Relaxed structures: Sr2Zn2As3

In Sr2Zn2As3, one Zn atom in 12 (site 1 of 2) was replaced by Ga, Ag or Hg. All runs used one cell of 42 atoms, in which the atoms and the lattice relaxed.

Sr2Zn2As3 (C2/m), relaxed in r2SCAN+D3(BJ):
{"group": "C2/m", "cell": {"a": 16.156, "b": 4.256, "c": 11.885, "beta": 126.39}, "sites": [["As", "4i", 0.0755, 0.5, 0.6251], ["As", "4i", 0.1091, 0, 0.9564], ["As", "4i", 0.1508, 0.5, 0.2953], ["Sr", "4i", 0.1071, 0, 0.4506], ["Sr", "4i", 0.2338, 0, 0.837], ["Zn", "4i", 0.0385, 0.5, 0.8125], ["Zn", "4i", 0.0883, 0, 0.1498]]}

Sr2Zn2As3 (C2/m), relaxed in HSE06:
{"group": "C2/m", "cell": {"a": 16.306, "b": 4.292, "c": 12.003, "beta": 126.24}, "sites": [["As", "4i", 0.0745, 0.5, 0.624], ["As", "4i", 0.1102, 0, 0.9575], ["As", "4i", 0.1512, 0.5, 0.2959], ["Sr", "4i", 0.1072, 0, 0.4514], ["Sr", "4i", 0.2332, 0, 0.8361], ["Zn", "4i", 0.0379, 0.5, 0.8138], ["Zn", "4i", 0.0882, 0, 0.1505]]}

Sr2Zn2As3 (C2/m), relaxed in HSEsol+SOC:
{"group": "C2/m", "cell": {"a": 16.117, "b": 4.244, "c": 11.861, "beta": 126.32}, "sites": [["As", "4i", 0.0751, 0.5, 0.6244], ["As", "4i", 0.11, 0, 0.957], ["As", "4i", 0.1511, 0.5, 0.2958], ["Sr", "4i", 0.107, 0, 0.4507], ["Sr", "4i", 0.2335, 0, 0.8364], ["Zn", "4i", 0.0385, 0.5, 0.8131], ["Zn", "4i", 0.088, 0, 0.15]]}

Ga substituting for Zn (site 1 of 2) in Sr2Zn2As3 (C2/m), 1 in 12, relaxed in r2SCAN:
42
Lattice="8.1063 -6.4462 0.0061 -8.1063 -6.4462 -0.0061 -1.041 6.4462 -9.6817" pbc="T T T"
As -3.096 -2.14 -9.252
As -3.096 2.14 -9.252
As 5.06 0 -9.235
Zn -0.674 -2.124 -8.254
Zn -0.674 2.124 -8.254
Ga -0.693 -6.446 -8.235
Sr 2.162 -4.283 -8.093
Sr -5.945 -2.164 -8.099
Sr 2.148 0 -8.091
Zn -3.031 -4.259 -7.866
Zn 5.075 -2.187 -7.86
Zn -2.991 0 -7.871
As -0.678 -4.316 -6.854
As -0.678 4.316 -6.854
As -0.677 0 -6.828
As -4.905 -4.298 -6.061
As 3.201 -2.148 -6.055
As -4.904 0 -6.066
Sr -2.523 -6.446 -5.289
Sr 5.6 -4.305 -5.307
Sr -2.507 -2.142 -5.313
Sr 1.471 -4.309 -4.356
Sr -6.636 -2.138 -4.362
Sr 1.455 0 -4.374
As 3.871 -6.446 -3.609
As -4.253 -4.3 -3.599
As 3.854 -2.146 -3.593
As -0.36 -10.728 -2.867
As -0.36 -2.164 -2.867
As -0.358 -6.446 -2.848
Zn 1.956 -6.446 -1.802
Zn -6.168 -4.278 -1.808
Zn 1.938 -2.168 -1.802
Sr -3.174 -6.446 -1.572
Sr 4.934 -4.287 -1.575
Sr -3.173 -2.159 -1.581
Zn -0.406 0 -1.552
Zn -0.363 -8.586 -1.452
Zn -0.363 -4.307 -1.452
As 2.079 -8.59 -0.421
As -6.06 -6.446 -0.417
As 2.079 -4.303 -0.421

Ga substituting for Zn (site 1 of 2) in Sr2Zn2As3 (C2/m), 1 in 12, relaxed in PBEsol:
42
Lattice="8.0114 -6.405 -0.0173 -8.0114 -6.405 0.0173 -1.001 6.405 -9.5423" pbc="T T T"
As -3.045 -2.128 -9.111
As 5.009 0 -9.115
As -3.045 2.128 -9.111
Ga -0.649 -6.405 -8.105
Zn -0.64 -2.11 -8.129
Zn -0.64 2.11 -8.129
Sr 2.153 -4.257 -7.995
Sr -5.859 -2.148 -7.978
Sr 2.135 0 -7.991
Zn 5.015 -2.167 -7.754
Zn -2.996 -4.238 -7.737
Zn -2.964 0 -7.744
As -0.643 -4.277 -6.737
As -0.647 0 -6.716
As -0.643 4.277 -6.737
As -4.867 -4.27 -5.957
As 3.145 -2.135 -5.974
As -4.865 0 -5.968
Sr 5.537 -4.278 -5.27
Sr -2.474 -2.127 -5.253
Sr -2.487 -6.405 -5.232
Sr 1.475 -4.281 -4.275
Sr -6.537 -2.124 -4.257
Sr 1.457 0 -4.292
As 3.868 -6.405 -3.57
As 3.855 -2.132 -3.557
As -4.157 -4.273 -3.54
As -0.354 -10.659 -2.836
As -0.35 -6.405 -2.82
As -0.354 -2.151 -2.836
Zn 1.967 -6.405 -1.787
Zn -6.064 -4.252 -1.772
Zn 1.948 -2.153 -1.789
Sr 4.884 -4.262 -1.565
Sr -3.124 -6.405 -1.54
Sr -3.127 -2.143 -1.548
Zn -0.397 0 -1.53
Zn -0.356 -8.531 -1.436
Zn -0.356 -4.279 -1.436
As 2.069 -8.535 -0.424
As -5.968 -6.405 -0.407
As 2.069 -4.275 -0.424

Ga substituting for Zn (site 1 of 2) in Sr2Zn2As3 (C2/m), 1 in 12, relaxed in r2SCAN+D3(BJ):
42
Lattice="8.0486 -6.4086 -0.0015 -8.0486 -6.4086 0.0015 -1.0246 6.4086 -9.5959" pbc="T T T"
As -3.069 -2.128 -9.171
As 5.028 0 -9.158
As -3.069 2.128 -9.171
Ga -0.675 -6.409 -8.156
Zn -0.658 -2.112 -8.174
Zn -0.658 2.112 -8.174
Sr 2.152 -4.259 -8.027
Sr -5.897 -2.149 -8.026
Sr 2.136 0 -8.026
Zn -3.007 -4.235 -7.792
Zn 5.041 -2.173 -7.794
Zn -2.969 0 -7.798
As -0.662 -4.288 -6.784
As -0.663 0 -6.758
As -0.662 4.288 -6.784
As -4.875 -4.273 -6.002
As 3.173 -2.136 -6.003
As -4.872 0 -6.009
Sr 5.563 -4.278 -5.267
Sr -2.486 -2.13 -5.266
Sr -2.499 -6.409 -5.243
Sr 1.465 -4.284 -4.317
Sr -6.583 -2.125 -4.315
Sr 1.448 0 -4.336
As 3.857 -6.409 -3.578
As -4.209 -4.275 -3.564
As 3.84 -2.134 -3.565
As -0.36 -10.666 -2.849
As -0.356 -6.409 -2.832
As -0.36 -2.152 -2.849
Zn 1.952 -6.409 -1.785
Zn -6.118 -4.255 -1.784
Zn 1.931 -2.154 -1.785
Sr -3.149 -6.409 -1.558
Sr 4.899 -4.263 -1.568
Sr -3.149 -2.145 -1.567
Zn -0.406 0 -1.545
Zn -0.361 -8.536 -1.445
Zn -0.361 -4.282 -1.445
As 2.07 -8.541 -0.417
As -6.008 -6.409 -0.409
As 2.07 -4.276 -0.417

Ga substituting for Zn (site 1 of 2) in Sr2Zn2As3 (C2/m), 1 in 12, relaxed in HSE06:
42
Lattice="8.1221 -6.4539 0.0054 -8.1221 -6.4539 -0.0054 -1.0422 6.4539 -9.7293" pbc="T T T"
As -3.111 -2.142 -9.312
As 5.067 0 -9.298
As -3.111 2.142 -9.312
Ga -0.699 -6.454 -8.269
Zn -0.678 -2.13 -8.284
Zn -0.678 2.13 -8.284
Sr 2.173 -4.287 -8.123
Sr -5.949 -2.167 -8.129
Sr 2.161 0 -8.119
Zn -3.029 -4.265 -7.914
Zn 5.093 -2.189 -7.909
Zn -2.986 0 -7.917
As -0.674 -4.334 -6.873
As -0.674 4.334 -6.873
As -0.673 0 -6.84
As -4.909 -4.303 -6.085
As 3.213 -2.151 -6.079
As -4.911 0 -6.086
Sr -2.533 -6.454 -5.305
Sr 5.608 -4.309 -5.326
Sr -2.514 -2.145 -5.332
Sr 1.477 -4.314 -4.385
Sr -6.645 -2.14 -4.39
Sr 1.464 0 -4.402
As 3.876 -6.454 -3.637
As -4.266 -4.306 -3.622
As 3.856 -2.148 -3.617
As -0.365 -10.739 -2.902
As -0.364 -6.454 -2.882
As -0.365 -2.168 -2.902
Zn 1.948 -6.454 -1.8
Zn -6.189 -4.283 -1.806
Zn 1.933 -2.171 -1.8
Sr -3.188 -6.454 -1.587
Sr 4.938 -4.291 -1.592
Sr -3.184 -2.163 -1.597
Zn -0.4 0 -1.57
Zn -0.361 -8.596 -1.473
Zn -0.361 -4.312 -1.473
As 2.094 -8.6 -0.407
As -6.067 -6.454 -0.396
As 2.094 -4.308 -0.407

Ag substituting for Zn (site 1 of 2) in Sr2Zn2As3 (C2/m), 1 in 12, relaxed in r2SCAN:
42
Lattice="8.1759 -6.3926 -0.0002 -8.1759 -6.3926 0.0002 -1.0422 6.3926 -9.6952" pbc="T T T"
As -3.14 -2.132 -9.27
As 4.941 0 -9.304
As -3.14 2.132 -9.27
Ag -0.638 -6.393 -8.256
Zn -0.675 -2.121 -8.24
Zn -0.675 2.121 -8.24
Sr 2.108 -4.287 -8.133
Sr -6.068 -2.105 -8.133
Sr 2.128 0 -8.118
Zn -2.913 -4.288 -7.902
Zn 5.263 -2.104 -7.902
Zn -2.974 0 -7.89
As -0.675 -4.154 -6.771
As -0.68 0 -6.846
As -0.675 4.154 -6.771
As -4.904 -4.261 -6.064
As 3.272 -2.131 -6.064
As -4.928 0 -6.039
Sr -2.438 -6.393 -5.358
Sr 5.689 -4.279 -5.309
Sr -2.487 -2.114 -5.308
Sr 1.42 -4.245 -4.371
Sr -6.756 -2.147 -4.371
Sr 1.444 0 -4.347
As -4.295 -4.259 -3.672
As 3.88 -2.133 -3.673
As 3.866 -6.393 -3.642
As -0.361 -6.393 -2.855
As -0.375 -10.669 -2.829
As -0.375 -2.116 -2.829
Zn 1.934 -6.393 -1.815
Zn -6.226 -4.27 -1.839
Zn 1.95 -2.123 -1.839
Sr -3.16 -6.393 -1.59
Sr 4.977 -4.256 -1.562
Sr -3.199 -2.137 -1.562
Zn -0.382 -8.533 -1.438
Zn -0.382 -4.252 -1.438
Zn -0.365 0 -1.356
As -6.016 -6.393 -0.514
As 2.07 -8.529 -0.434
As 2.07 -4.257 -0.434

Ag substituting for Zn (site 1 of 2) in Sr2Zn2As3 (C2/m), 1 in 12, relaxed in PBEsol:
42
Lattice="8.074 -6.3371 -0.0171 -8.074 -6.3371 0.0171 -1.0091 6.3371 -9.5779" pbc="T T T"
As 4.892 0 -9.209
As -3.089 -2.115 -9.149
As -3.089 2.115 -9.149
Ag -0.643 -6.337 -8.163
Zn -0.652 -2.106 -8.141
Zn -0.652 2.106 -8.141
Sr 2.098 -4.25 -8.043
Sr -5.976 -2.087 -8.026
Sr 2.115 0 -8.031
Zn -2.895 -4.253 -7.783
Zn 5.179 -2.085 -7.801
Zn -2.954 0 -7.769
As -0.643 -4.134 -6.677
As -0.651 0 -6.746
As -0.643 4.134 -6.677
As -4.857 -4.225 -5.992
As 3.217 -2.112 -6.01
As -4.882 0 -5.964
Sr -2.406 -6.337 -5.297
Sr 5.619 -4.239 -5.28
Sr -2.455 -2.098 -5.263
Sr 1.428 -4.211 -4.302
Sr -6.646 -2.126 -4.285
Sr 1.447 0 -4.285
As 3.861 -6.337 -3.599
As -4.203 -4.224 -3.613
As 3.871 -2.113 -3.63
As -0.367 -10.577 -2.815
As -0.354 -6.337 -2.832
As -0.367 -2.097 -2.815
Zn 1.949 -6.337 -1.81
Zn -6.114 -4.233 -1.817
Zn 1.96 -2.104 -1.834
Sr -3.122 -6.337 -1.557
Sr 4.921 -4.216 -1.555
Sr -3.153 -2.121 -1.538
Zn -0.372 -8.459 -1.421
Zn -0.372 -4.215 -1.421
Zn -0.358 0 -1.352
As -5.943 -6.337 -0.479
As 2.056 -8.456 -0.433
As 2.056 -4.218 -0.433

Ag substituting for Zn (site 1 of 2) in Sr2Zn2As3 (C2/m), 1 in 12, relaxed in r2SCAN+D3(BJ):
42
Lattice="8.114 -6.3512 -0.0077 -8.114 -6.3512 0.0077 -1.0254 6.3512 -9.6231" pbc="T T T"
As -3.111 -2.119 -9.2
As 4.91 0 -9.244
As -3.111 2.119 -9.2
Ag -0.628 -6.351 -8.192
Zn -0.662 -2.108 -8.179
Zn -0.662 2.108 -8.179
Sr 2.102 -4.259 -8.074
Sr -6.012 -2.092 -8.066
Sr 2.12 0 -8.06
Zn -2.895 -4.261 -7.836
Zn 5.219 -2.09 -7.844
Zn -2.956 0 -7.823
As -0.665 0 -6.786
As -0.66 -4.129 -6.71
As -0.66 4.129 -6.71
As -4.869 -4.233 -6.02
As 3.245 -2.118 -6.028
As -4.894 0 -5.993
Sr -2.415 -6.351 -5.313
Sr 5.649 -4.252 -5.275
Sr -2.465 -2.1 -5.267
Sr 1.419 -4.218 -4.338
Sr -6.695 -2.133 -4.33
Sr 1.437 0 -4.32
As 3.85 -6.351 -3.615
As -4.25 -4.233 -3.639
As 3.864 -2.118 -3.647
As -0.372 -10.6 -2.819
As -0.357 -6.351 -2.842
As -0.372 -2.102 -2.819
Zn 1.931 -6.351 -1.805
Zn -6.168 -4.243 -1.822
Zn 1.946 -2.109 -1.83
Sr -3.136 -6.351 -1.577
Sr 4.938 -4.227 -1.56
Sr -3.176 -2.124 -1.552
Zn -0.38 -8.478 -1.43
Zn -0.38 -4.225 -1.43
Zn -0.362 0 -1.351
As -5.967 -6.351 -0.499
As 2.059 -8.474 -0.43
As 2.059 -4.228 -0.43

Ag substituting for Zn (site 1 of 2) in Sr2Zn2As3 (C2/m), 1 in 12, relaxed in HSE06:
42
Lattice="8.1999 -6.4087 0.0046 -8.1999 -6.4087 -0.0046 -1.0509 6.4087 -9.7333" pbc="T T T"
As -3.167 -2.138 -9.311
As 4.935 0 -9.344
As -3.167 2.138 -9.311
Ag -0.654 -6.409 -8.286
Sr 2.102 -4.301 -8.167
Sr -6.098 -2.108 -8.172
Zn -0.674 -2.126 -8.246
Sr 2.125 0 -8.153
Zn -0.674 2.126 -8.246
Zn -2.907 -4.302 -7.951
Zn 5.292 -2.107 -7.946
Zn -2.968 0 -7.934
As -0.674 0 -6.854
As -0.671 -4.168 -6.785
As -0.671 4.168 -6.785
As -4.913 -4.273 -6.08
As 3.287 -2.136 -6.076
As -4.935 0 -6.054
Sr -2.427 -6.409 -5.381
Sr 5.719 -4.286 -5.327
Sr -2.481 -2.123 -5.332
Sr 1.406 -4.255 -4.397
Sr -6.794 -2.154 -4.402
Sr 1.431 0 -4.37
As 3.866 -6.409 -3.667
As -4.322 -4.272 -3.703
As 3.878 -2.137 -3.698
As -0.386 -10.695 -2.85
As -0.372 -6.409 -2.876
As -0.386 -2.123 -2.85
Zn 1.924 -6.409 -1.811
Zn -6.262 -4.281 -1.835
Zn 1.938 -2.128 -1.831
Sr -3.171 -6.409 -1.599
Sr 4.992 -4.266 -1.568
Sr -3.208 -2.142 -1.572
Zn -0.382 -8.553 -1.447
Zn -0.382 -4.264 -1.447
Zn -0.368 0 -1.372
As -6.022 -6.409 -0.509
As 2.088 -8.549 -0.425
As 2.088 -4.268 -0.425

Hg substituting for Zn (site 1 of 2) in Sr2Zn2As3 (C2/m), 1 in 12, relaxed in r2SCAN:
42
Lattice="8.1665 -6.4554 -0.0067 -8.1665 -6.4554 0.0067 -1.0331 6.4554 -9.6466" pbc="T T T"
As -3.124 -2.152 -9.229
As 4.98 0 -9.246
As -3.124 2.152 -9.229
Zn -0.674 -2.112 -8.22
Zn -0.674 2.112 -8.22
Hg -0.479 -6.455 -8.07
Sr 2.157 -4.29 -8.087
Sr -6.01 -2.165 -8.08
Sr 2.135 0 -8.075
Zn -2.989 -4.303 -7.843
Zn 5.178 -2.152 -7.85
Zn -3.003 0 -7.849
As -0.694 0 -6.81
As -0.689 -4.163 -6.725
As -0.689 4.163 -6.725
As -4.929 -4.306 -6.034
As 3.237 -2.149 -6.041
As -4.954 0 -6.031
Sr -2.503 -6.455 -5.314
Sr 5.626 -4.333 -5.294
Sr -2.54 -2.122 -5.287
Sr 1.474 -4.294 -4.336
Sr -6.692 -2.161 -4.329
Sr 1.469 0 -4.338
As 3.881 -6.455 -3.62
As -4.268 -4.303 -3.625
As 3.898 -2.152 -3.632
As -0.342 -6.455 -2.852
As -0.361 -10.766 -2.833
As -0.361 -2.145 -2.833
Zn 1.956 -6.455 -1.808
Zn -6.208 -4.291 -1.826
Zn 1.959 -2.164 -1.833
Sr -3.137 -6.455 -1.592
Sr 4.975 -4.304 -1.574
Sr -3.192 -2.152 -1.567
Zn -0.377 -8.613 -1.452
Zn -0.377 -4.297 -1.452
Zn -0.396 0 -1.427
As -5.988 -6.455 -0.523
As 2.078 -8.607 -0.433
As 2.078 -4.303 -0.433

Hg substituting for Zn (site 1 of 2) in Sr2Zn2As3 (C2/m), 1 in 12, relaxed in PBEsol:
42
Lattice="8.0648 -6.407 -0.0272 -8.0648 -6.407 0.0272 -0.9959 6.407 -9.5264" pbc="T T T"
As -3.072 -2.136 -9.106
As 4.933 0 -9.147
As -3.072 2.136 -9.106
Zn -0.645 -2.098 -8.112
Zn -0.645 2.098 -8.112
Hg -0.49 -6.407 -7.995
Sr 2.141 -4.264 -7.998
Sr -5.924 -2.143 -7.97
Sr 2.125 0 -7.984
Zn 5.101 -2.138 -7.753
Zn -2.964 -4.269 -7.726
Zn -2.977 0 -7.733
As -0.664 0 -6.707
As -0.66 -4.136 -6.624
As -0.66 4.136 -6.624
As -4.885 -4.273 -5.952
As 3.179 -2.134 -5.98
As -4.906 0 -5.948
Sr -2.463 -6.407 -5.258
Sr 5.562 -4.301 -5.266
Sr -2.503 -2.106 -5.238
Sr 1.478 -4.265 -4.265
Sr 1.472 0 -4.269
Sr -6.587 -2.142 -4.238
As 3.876 -6.407 -3.579
As -4.172 -4.271 -3.566
As 3.893 -2.136 -3.594
As -0.351 -10.683 -2.816
As -0.331 -6.407 -2.83
As -0.351 -2.131 -2.816
Zn 1.971 -6.407 -1.798
Zn -6.092 -4.256 -1.801
Zn 1.973 -2.151 -1.828
Sr -3.09 -6.407 -1.558
Sr 4.923 -4.269 -1.563
Sr -3.142 -2.138 -1.536
Zn -0.368 -8.548 -1.435
Zn -0.368 -4.266 -1.435
Zn -0.382 0 -1.42
As -5.905 -6.407 -0.504
As 2.064 -8.543 -0.433
As 2.064 -4.271 -0.433

Hg substituting for Zn (site 1 of 2) in Sr2Zn2As3 (C2/m), 1 in 12, relaxed in r2SCAN+D3(BJ):
42
Lattice="8.1055 -6.4161 -0.0143 -8.1055 -6.4161 0.0143 -1.0164 6.4161 -9.5734" pbc="T T T"
As -3.096 -2.139 -9.159
As 4.949 0 -9.183
As -3.096 2.139 -9.159
Zn -0.66 -2.099 -8.154
Zn -0.66 2.099 -8.154
Hg -0.472 -6.416 -8.011
Sr 2.146 -4.265 -8.029
Sr -5.959 -2.151 -8.015
Sr 2.126 0 -8.016
Zn -2.967 -4.276 -7.779
Zn 5.139 -2.14 -7.793
Zn -2.981 0 -7.785
As -0.676 -4.137 -6.662
As -0.68 0 -6.747
As -0.676 4.137 -6.662
As -4.895 -4.28 -5.986
As 3.21 -2.136 -6.001
As -4.92 0 -5.982
Sr -2.476 -6.416 -5.271
Sr 5.591 -4.308 -5.259
Sr -2.514 -2.108 -5.244
Sr 1.467 -4.268 -4.304
Sr -6.638 -2.148 -4.289
Sr 1.461 0 -4.309
As 3.863 -6.416 -3.594
As -4.223 -4.277 -3.592
As 3.882 -2.139 -3.607
As -0.358 -10.7 -2.823
As -0.339 -6.416 -2.841
As -0.358 -2.132 -2.823
Zn 1.951 -6.416 -1.797
Zn -6.151 -4.264 -1.81
Zn 1.954 -2.152 -1.824
Sr -3.111 -6.416 -1.577
Sr 4.939 -4.277 -1.566
Sr -3.166 -2.139 -1.552
Zn -0.376 -8.561 -1.445
Zn -0.376 -4.272 -1.445
Zn -0.392 0 -1.421
As -5.94 -6.416 -0.513
As 2.066 -8.555 -0.43
As 2.066 -4.277 -0.43

Hg substituting for Zn (site 1 of 2) in Sr2Zn2As3 (C2/m), 1 in 12, relaxed in HSE06:
42
Lattice="8.1802 -6.4645 -0.0034 -8.1802 -6.4645 0.0034 -1.0388 6.4645 -9.6879" pbc="T T T"
As -3.144 -2.155 -9.28
As 4.972 0 -9.297
As -3.144 2.155 -9.28
Zn -0.68 -2.12 -8.242
Zn -0.68 2.12 -8.242
Hg -0.522 -6.465 -8.124
Sr 2.159 -4.298 -8.11
Sr -6.021 -2.167 -8.107
Sr 2.139 0 -8.099
Zn -2.986 -4.31 -7.886
Zn 5.194 -2.155 -7.89
Zn -2.998 0 -7.892
As -0.691 0 -6.821
As -0.685 -4.183 -6.745
As -0.685 4.183 -6.745
As -4.938 -4.313 -6.052
As 3.242 -2.152 -6.056
As -4.96 0 -6.049
Sr -2.509 -6.465 -5.324
Sr 5.636 -4.335 -5.307
Sr -2.544 -2.129 -5.304
Sr 1.479 -4.302 -4.363
Sr -6.701 -2.163 -4.359
Sr 1.472 0 -4.366
As 3.902 -2.154 -3.653
As 3.888 -6.465 -3.643
As -4.278 -4.31 -3.649
As -0.367 -10.78 -2.863
As -0.35 -6.465 -2.879
As -0.367 -2.149 -2.863
Zn 1.948 -6.465 -1.804
Zn -6.231 -4.3 -1.823
Zn 1.95 -2.165 -1.826
Sr -3.149 -6.465 -1.605
Sr 4.98 -4.308 -1.588
Sr -3.201 -2.157 -1.584
Zn -0.374 -8.625 -1.467
Zn -0.374 -4.304 -1.467
Zn -0.397 0 -1.45
As -5.991 -6.465 -0.501
As 2.096 -8.62 -0.421
As 2.096 -4.309 -0.421

Hg substituting for Zn (site 1 of 2) in Sr2Zn2As3 (C2/m), 1 in 12, relaxed in HSEsol+SOC:
42
Lattice="8.084 -6.3913 -0.0067 -8.084 -6.3913 0.0067 -1.0226 6.3913 -9.5629" pbc="T T T"
As -3.105 -2.13 -9.155
As 4.918 0 -9.175
As -3.105 2.13 -9.155
Zn -0.67 -2.098 -8.139
Zn -0.67 2.098 -8.139
Hg -0.528 -6.391 -8.041
Sr 2.129 -4.255 -8.008
Sr -5.955 -2.137 -8.001
Sr 2.114 0 -7.997
Zn -2.964 -4.259 -7.776
Zn 5.12 -2.132 -7.783
Zn -2.973 0 -7.781
As -0.676 -4.143 -6.662
As -0.681 0 -6.733
As -0.676 4.143 -6.662
As -4.886 -4.263 -5.976
As 3.198 -2.128 -5.983
As -4.904 0 -5.97
Sr -2.471 -6.391 -5.263
Sr 5.576 -4.285 -5.249
Sr -2.508 -2.106 -5.242
Sr 1.462 -4.254 -4.3
Sr -6.622 -2.137 -4.293
Sr 1.455 0 -4.303
As 3.853 -6.391 -3.592
As -4.218 -4.262 -3.597
As 3.867 -2.13 -3.604
As -0.359 -10.657 -2.825
As -0.342 -6.391 -2.839
As -0.359 -2.126 -2.825
Zn 1.942 -6.391 -1.787
Zn -6.141 -4.25 -1.804
Zn 1.943 -2.141 -1.811
Sr -3.109 -6.391 -1.581
Sr 4.925 -4.258 -1.567
Sr -3.159 -2.134 -1.56
Zn -0.367 -8.526 -1.442
Zn -0.367 -4.256 -1.442
Zn -0.388 0 -1.428
As -5.919 -6.391 -0.495
As 2.073 -8.523 -0.419
As 2.073 -4.26 -0.419
